Computed properties of BeMg3S2Te2 (R3m)

This crystal was built from BeCd3S2Te2 (R3m; itself made from BeZn3S4 by substitution) by replacing Cd by Mg.

How was it computed?
The geometry is from PBEsol (our DFT code, 420 eV cutoff) under symmetry constraints. Values from the hybrid HSE06 (VASP) and the machine-learned potential MACE-MPA-0 follow a separate relaxation.

Computing times, on virtual CPUs of a shared AMD EPYC server
Method | k-points | One run
PBEsol (our DFT code) | 7×7×7 | 58 s on 1 CPU
r2SCAN (our DFT code) | 7×7×7 | 82 s on 1 CPU
HISS (our DFT code) | 4×4×4 | 2.5 min on 2 CPUs
HSE06 (VASP) | 4×4×4 | not given
MACE-MPA-0 | n/a | under 1 s on 1 CPU
One run is the wall time to compute the 8-atom cell from scratch, at fixed geometry with those k-points, plus any analysis of its bands, orbitals and charges, which differs between methods. Semilocal runs correct the energies, forces and stresses of HISS (our DFT code) and HSE06 (VASP) for a coarse k-mesh, and a single run's time leaves them out.

Spin-orbit coupling is left out of the properties listed below, though the crystal holds Te. The formation energy's elemental references include the S8 molecule. The HSE06 k-mesh is coarse, which can put its gap about 0.1 eV off.

Where are the atoms?
The crystal is trigonal, R3m (No. 160, hexagonal axes), with a = 4.117 Å, c = 40.781 Å. Its sites are Be 3a (0, 0, 0.2553); S 3a (0, 0, 0.8155), 3a (0, 0, 0.3062); Mg 3a (0, 0, 0.9902), 3a (0, 0, 0.7556), 3a (0, 0, 0.5003); Te 3a (0, 0, 0.0582), 3a (0, 0, 0.5687). Be has 1 S at 2.08 and 3 Te at 2.51 Å.

What is known of its stability?
At 0 K, PBEsol finds no imaginary vibration at the zone centre.

What does the calculation predict?
Band gap (eV): PBEsol gives 1.41, HSE06 gives 2.35
Formation energy (eV/atom): PBEsol gives −0.963, HSE06 gives −1.109, MACE-MPA-0 gives −0.976
Volume per atom (Å³): PBEsol gives 24.94, HSE06 gives 25.13, MACE-MPA-0 gives 25.96
Mean static permittivity: PBEsol gives 8.0
Bulk modulus (GPa): PBEsol gives 50, MACE-MPA-0 gives 48
Harmonic-mean electron mass (m_e): PBEsol gives 0.241

In PBEsol the gap is direct; the valence edge is mainly Te p; the conduction edge is mainly Mg s and S s.